Relaxed structures: Mn6GaSnC2

In Mn6GaSnC2, every Ga atom was replaced by Al, Si or In. Each began in the structure of Mn6GaSnC2, and the atoms and the lattice relaxed within its symmetry.

Mn6SiSnC2 (P4/mmm), held on the lattice of Mn6GaSnC2, spin-polarized, relaxed in PBEsol (VASP):
{"group": "P4/mmm", "cell": {"a": 5.38, "c": 3.801}, "sites": [["C", "2e", 0, 0.5, 0.5], ["Mn", "2f", 0, 0.5, 0], ["Mn", "4k", 0.262, 0.262, 0.5], ["Si", "1c", 0.5, 0.5, 0], ["Sn", "1a", 0, 0, 0]]}
